Crystal record: MgMnMo2N4 (P-3m1)

The starting structure is that of MnMoN2 (P6_3/mmc), with half of the Mn replaced by Mg in one ordered arrangement.

Method
Structure relaxed by r2SCAN in our DFT code. Relaxed separately: PBEsol (our DFT code), the machine-learned potential SevenNet-0 and LDA (GPAW).

Computing times, on virtual CPUs of a shared Intel Xeon (Granite Rapids) server
Method | k-points | One run
r2SCAN (our DFT code) | 14×14×3 | 54 s on 6 CPUs
r2SCAN (VASP) | 14×14×3 | not given
PBEsol (our DFT code) | 14×14×3 | 60 s on 2 CPUs
LDA (GPAW) | 14×14×3 | not given
r2SCAN (our DFT code, second run) | 14×14×3 | 52 s on 4 CPUs
HSE06 (our DFT code) | 8×8×2 | 88 s on 4 CPUs
SevenNet-0 | n/a | under 1 s on 1 CPU
One run is the wall time to compute the 8-atom cell from scratch, at fixed geometry with those k-points, plus any analysis of its bands, orbitals and charges, which differs between methods.

r2SCAN tends to overstate a metal's moments. The formation energy's elemental references include antiferromagnetic fcc Mn. The density of states is a broadened average over interpolated bands, and can be 20% or more from the value at the Fermi level itself. Bulk MgMnMo2N4 was computed with parallel spins. At its relaxed geometry under PBEsol, the lower of two antiparallel starts ends within 15 meV per magnetic atom, so the true order is left open. That test may not hold for r2SCAN, which finds much larger moments.

Properties
Formation energy (eV/atom): r2SCAN gives −0.773, PBEsol gives −0.729, SevenNet-0 gives −0.600, LDA gives −0.938
Bulk modulus (GPa): PBEsol gives 282, SevenNet-0 gives 252
Density of states within 0.4 eV of E_F (states/eV per atom): r2SCAN gives 0.11, PBEsol gives 0.30, LDA gives 0.30
Shear modulus (GPa): PBEsol gives 188, SevenNet-0 gives 76

Stability
At 0 K, PBEsol finds no imaginary vibration at the zone centre.

Structure
The crystal is trigonal (P-3m1). Its primitive cell in fractional coordinates:
a, b, c = 2.908, 2.908, 10.971 Å; α, β, γ = 90°, 90°, 120°
N 0.6667 0.3333 0.8648
N 0.3333 0.6667 0.3722
N 0.6667 0.3333 0.6278
N 0.3333 0.6667 0.1352
Mg 0 0 0.5
Mn 0 0 0
Mo 0 0 0.747
Mo 0 0 0.253